Relaxed structures: CdHgTe2

In CdHgTe2, every Te atom was replaced by S or Se. Each began in the structure of CdHgTe2, and the atoms and the lattice relaxed within its symmetry.

CdHgS2 (P3m1), relaxed in PBE (VASP):
{"group": "P3m1", "cell": {"a": 4.224, "c": 6.877}, "sites": [["Cd", "1b", "1/3", "2/3", 0.5023], ["Hg", "1a", 0, 0, 0.9996], ["S", "1a", 0, 0, 0.6213], ["S", "1b", "1/3", "2/3", 0.1268]]}
